Relaxed structures: TaMoSi2

In TaMoSi2, every Mo atom was replaced by Ti, V, Nb or W. Each began in the structure of TaMoSi2, and the atoms and the lattice relaxed within its symmetry.

TaMoSi2 (R-3m), unstable to distortion according to a learned potential, relaxed in r2SCAN (VASP):
{"group": "R-3m", "cell": {"a": 3.595, "c": 17.375}, "sites": [["Mo", "3b", 0, 0, 0.5], ["Si", "6c", 0, 0, 0.2468], ["Ta", "3a", 0, 0, 0]]}

TaVSi2 (R-3m), unstable to distortion according to a learned potential, relaxed in r2SCAN (VASP):
{"group": "R-3m", "cell": {"a": 3.556, "c": 17.13}, "sites": [["Si", "6c", 0, 0, 0.2437], ["Ta", "3a", 0, 0, 0], ["V", "3b", 0, 0, 0.5]]}

TaNbSi2 (R-3m), unstable to distortion according to a learned potential, relaxed in r2SCAN (VASP):
{"group": "R-3m", "cell": {"a": 3.632, "c": 17.767}, "sites": [["Nb", "3b", 0, 0, 0.5], ["Si", "6c", 0, 0, 0.2503], ["Ta", "3a", 0, 0, 0]]}

TaWSi2 (R-3m), unstable to distortion according to a learned potential, relaxed in r2SCAN (VASP) (doubtful):
{"group": "R-3m", "cell": {"a": 3.594, "c": 17.416}, "sites": [["Si", "6c", 0, 0, 0.2466], ["Ta", "3a", 0, 0, 0], ["W", "3b", 0, 0, 0.5]]}

TaWSi2 (R-3m), unstable to distortion according to a learned potential, relaxed in PBEsol (VASP):
{"group": "R-3m", "cell": {"a": 3.583, "c": 17.297}, "sites": [["Si", "6c", 0, 0, 0.2466], ["Ta", "3a", 0, 0, 0], ["W", "3b", 0, 0, 0.5]]}

TaTiSi2 (R-3m), held on the lattice of TaMoSi2, relaxed in r2SCAN (VASP):
{"group": "R-3m", "cell": {"a": 3.595, "c": 17.373}, "sites": [["Si", "6c", 0, 0, 0.2481], ["Ta", "3a", 0, 0, 0], ["Ti", "3b", 0, 0, 0.5]]}

TaTiSi2 (R-3m), held on the lattice of TaMoSi2, relaxed in PBEsol (VASP):
{"group": "R-3m", "cell": {"a": 3.592, "c": 17.102}, "sites": [["Si", "6c", 0, 0, 0.2475], ["Ta", "3a", 0, 0, 0], ["Ti", "3b", 0, 0, 0.5]]}
